Crystal record: RhPdZnGa (F-43m)

The starting structure is a calculated one from the Alexandria database (agm001359996).

Our DFT code relaxed the cell in r2SCAN, with our DFT code's soft PAW datasets, plane waves to 500 eV, Gaussian smearing of 0.1 eV. That geometry also served for the hybrid HSE06 (our DFT code). A copy was also relaxed with PBEsol (our DFT code) and the machine-learned potential PET-MAD-S 1.6.

Computing times, on virtual CPUs of a shared AMD EPYC server
Method | k-points | One run
r2SCAN (our DFT code) | 10×10×10 | 24 s on 1 CPU
r2SCAN (VASP) | 10×10×10 | not given
PBEsol (our DFT code) | 10×10×10 | 16 s on 1 CPU
r2SCAN (our DFT code, second run) | 10×10×10 | 18 s on 1 CPU
HSE06 (our DFT code) | 10×10×10 | 28 s on 6 CPUs
PET-MAD-S 1.6 | n/a | under 1 s on 1 CPU
One run is the wall time to compute the 4-atom cell from scratch, at fixed geometry with those k-points, plus any analysis of its bands, orbitals and charges, which differs between methods.

The Fermi velocity is from interpolated bands, which at times puts it 10 to 20% too low. HSE06 tends to make a metal's bands too wide and its moments too large, so a GGA is often nearer to measurement. The density of states is a broadened average over interpolated bands, and can be 20% or more from the value at the Fermi level itself.

The crystal is cubic, F-43m (No. 216), with a = 6.032 Å. Its sites are Zn 4c (1/4, 1/4, 1/4); Ga 4d (1/4, 1/4, 3/4); Rh 4a (0, 0, 0); Pd 4b (0, 0, 1/2).

Property | r2SCAN | HSE06 | PBEsol | PET-MAD-S 1.6
Formation energy (eV/atom) | −0.630 | n/a | −0.611 | −0.667
Volume per atom (Å³) | 13.72 | n/a | 13.55 | 13.69
Bulk modulus (GPa) | n/a | n/a | 191 | 167
Density of states at E_F (states/eV per atom) | 0.45 | 0.34 | 0.47 | n/a
Highest phonon at Γ (cm⁻¹) | n/a | n/a | 202 | 203
Mean Fermi velocity (10⁵ m/s) | 5.4 | 6.4 | 5.1 | n/a

It has no band gap in r2SCAN. It has none in HSE06 either.

At 0 K, PBEsol finds no imaginary vibration at the zone centre.